Relaxed structures: Ti2Pt2GaSb

Films of Ti2Pt2GaSb with (110) faces were cut to different thicknesses. Each has the bulk's composition, and bare surfaces. Indices refer to the conventional cell of the ordered crystal (I-42d). The in-plane lattice was held at the bulk's, and all atoms relaxed.

The (110) surface of Ti2Pt2GaSb (I-42d), 4.3 Å film, relaxed in r2SCAN:
12
Lattice="7.4446 -0.0012 0 -2.4657 7.0244 0 0 0 15.2174" pbc="T T F"
Sb 7.369 0.055 6.186
Pt 2.503 0.854 6.698
Ti 4.918 1.795 6.663
Ga 2.68 3.378 6.727
Pt 5.005 4.379 6.683
Ti -0.106 5.339 6.75
Pt 6.238 0.867 8.535
Ti 1.127 1.826 8.467
Pt 1.27 4.366 8.52
Ga 1.447 6.89 8.49
Ti 3.685 5.307 8.555
Sb 6.136 3.567 9.031

The (110) surface of Ti2Pt2GaSb (I-42d), 4.3 Å film, relaxed in PBEsol:
12
Lattice="7.4045 0 0 -2.4513 6.987 0 0 0 15.2174" pbc="T T F"
Sb 7.327 0.055 6.195
Pt 2.491 0.852 6.679
Ti 4.898 1.781 6.666
Ga 2.661 3.367 6.728
Pt 4.98 4.355 6.68
Ti -0.105 5.31 6.77
Ti 1.12 1.817 8.447
Pt 6.206 0.861 8.538
Pt 1.265 4.345 8.539
Ga 1.436 6.861 8.489
Ti 3.672 5.275 8.552
Sb 6.101 3.548 9.023

The (110) surface of Ti2Pt2GaSb (I-42d), 6.4 Å film, relaxed in r2SCAN:
18
Lattice="7.4446 -0.0012 0 -2.4657 7.0244 0 0 0 17.3586" pbc="T T F"
Sb 7.319 0.072 6.271
Ti 4.91 1.725 6.603
Pt 2.509 0.861 6.68
Ga 2.679 3.371 6.72
Pt 4.963 4.383 6.656
Ti -0.08 5.384 6.695
Pt 1.284 4.427 8.611
Pt 6.182 0.833 8.747
Ti 1.278 1.732 8.679
Sb -1.172 3.469 8.679
Ti 3.677 5.308 8.679
Ga 1.299 6.994 8.679
Ga -2.27 6.892 10.639
Pt 2.508 0.859 10.679
Ti 4.827 1.804 10.664
Pt 4.976 4.4 10.703
Ti 0.021 5.331 10.756
Sb 2.379 3.606 11.087

The (110) surface of Ti2Pt2GaSb (I-42d), 6.4 Å film, relaxed in PBEsol:
18
Lattice="7.4045 0 0 -2.4513 6.987 0 0 0 17.3586" pbc="T T F"
Sb 7.282 0.072 6.287
Ti 4.884 1.717 6.62
Pt 2.488 0.853 6.678
Ga 2.658 3.355 6.733
Pt 4.936 4.361 6.651
Ti -0.083 5.35 6.711
Pt 1.284 4.403 8.618
Pt 6.152 0.824 8.741
Ti 1.272 1.723 8.679
Sb -1.167 3.452 8.679
Ti 3.668 5.273 8.679
Ga 1.291 6.959 8.679
Ti 4.805 1.801 10.648
Ga -2.261 6.862 10.626
Pt 2.495 0.863 10.68
Pt 4.949 4.379 10.708
Ti 0.021 5.304 10.739
Sb 2.368 3.585 11.072

The (110) surface of Ti2Pt2GaSb (I-42d), 8.6 Å film, relaxed in r2SCAN:
24
Lattice="7.4446 -0.0012 0 -2.4657 7.0244 0 0 0 19.4998" pbc="T T F"
Sb 7.328 0.081 6.232
Ti 4.899 1.744 6.586
Pt 2.515 0.844 6.696
Ga 2.683 3.367 6.745
Pt 4.984 4.398 6.691
Ti -0.061 5.377 6.661
Pt 1.267 4.443 8.595
Ti 3.7 5.358 8.649
Pt 6.183 0.84 8.685
Ti 1.241 1.674 8.661
Sb -1.195 3.483 8.744
Ga 1.283 7.017 8.724
Pt 2.461 0.841 10.814
Ti 4.963 1.673 10.839
Sb 2.528 3.483 10.756
Ga -2.439 7.018 10.775
Pt 4.99 4.442 10.904
Ti -0.022 5.359 10.85
Pt 6.237 0.844 12.804
Ga -1.039 3.368 12.755
Pt 1.262 4.399 12.809
Ti 3.661 5.376 12.839
Ti 1.177 1.744 12.914
Sb 3.606 0.081 13.268

The (110) surface of Ti2Pt2GaSb (I-42d), 8.6 Å film, relaxed in PBEsol:
24
Lattice="7.4045 0 0 -2.4513 6.987 0 0 0 19.4998" pbc="T T F"
Sb 7.293 0.08 6.256
Ti 4.879 1.736 6.605
Pt 2.499 0.843 6.701
Pt 4.957 4.376 6.693
Ti -0.066 5.347 6.678
Ga 2.667 3.351 6.762
Pt 1.258 4.419 8.6
Pt 6.155 0.833 8.687
Ti 1.236 1.671 8.668
Ti 3.685 5.323 8.662
Ga 1.278 6.983 8.729
Sb -1.194 3.465 8.75
Sb 2.509 3.465 10.75
Pt 2.453 0.833 10.813
Ti 4.938 1.671 10.832
Ti -0.017 5.323 10.838
Ga -2.424 6.983 10.771
Pt 4.96 4.419 10.9
Ga -1.035 3.351 12.737
Pt 6.201 0.843 12.799
Pt 1.254 4.376 12.807
Ti 3.636 5.347 12.822
Ti 1.177 1.736 12.894
Sb 3.591 0.08 13.244

The (110) surface of Ti2Pt2GaSb (I-42d), 10.7 Å film, relaxed in r2SCAN:
30
Lattice="7.4446 -0.0012 0 -2.4657 7.0244 0 0 0 21.6411" pbc="T T F"
Sb 7.33 0.082 6.234
Ti 4.902 1.736 6.568
Pt 2.519 0.843 6.695
Ga 2.685 3.362 6.748
Pt 4.979 4.4 6.666
Ti -0.055 5.379 6.659
Pt 1.262 4.438 8.609
Ti 3.693 5.353 8.641
Pt 6.183 0.841 8.691
Ti 1.241 1.676 8.664
Sb -1.201 3.48 8.705
Ga 1.285 7.017 8.727
Ga 7.443 0 10.821
Pt 2.456 0.841 10.79
Ti 5.02 1.718 10.821
Sb 2.49 3.511 10.821
Ti -0.05 5.312 10.821
Pt 4.998 4.427 10.851
Pt 6.232 0.91 12.95
Ga -1.217 3.487 12.914
Sb 1.298 7.004 12.936
Ti 1.15 1.766 13
Pt 1.209 4.363 13.032
Ti 3.809 5.297 12.977
Ga 2.695 3.376 14.893
Pt 5.018 4.367 14.946
Pt 2.476 0.868 14.975
Ti -0.115 5.295 14.982
Ti 4.963 1.823 15.073
Sb 7.328 0.079 15.408

The (110) surface of Ti2Pt2GaSb (I-42d), 10.7 Å film, relaxed in PBEsol:
30
Lattice="7.4045 0 0 -2.4513 6.987 0 0 0 21.6411" pbc="T T F"
Sb 7.295 0.082 6.261
Ti 4.882 1.73 6.593
Pt 2.504 0.84 6.706
Pt 4.956 4.377 6.675
Ti -0.058 5.347 6.678
Ga 2.671 3.346 6.771
Pt 1.254 4.415 8.619
Pt 6.154 0.834 8.698
Ti 1.234 1.674 8.674
Sb -1.199 3.461 8.72
Ti 3.678 5.319 8.655
Ga 1.279 6.982 8.737
Ga 7.4 0.003 10.821
Pt 2.441 0.84 10.788
Ti 4.99 1.712 10.821
Sb 2.474 3.495 10.821
Ti -0.046 5.282 10.821
Pt 4.969 4.405 10.853
Pt 6.204 0.904 12.943
Ga -1.212 3.469 12.904
Sb 1.29 6.972 12.921
Ti 1.152 1.756 12.986
Pt 1.202 4.342 13.022
Ti 3.782 5.268 12.967
Ga 2.68 3.359 14.87
Pt 4.99 4.346 14.935
Pt 2.463 0.862 14.966
Ti 4.937 1.807 15.048
Ti -0.112 5.272 14.963
Sb 7.291 0.076 15.38
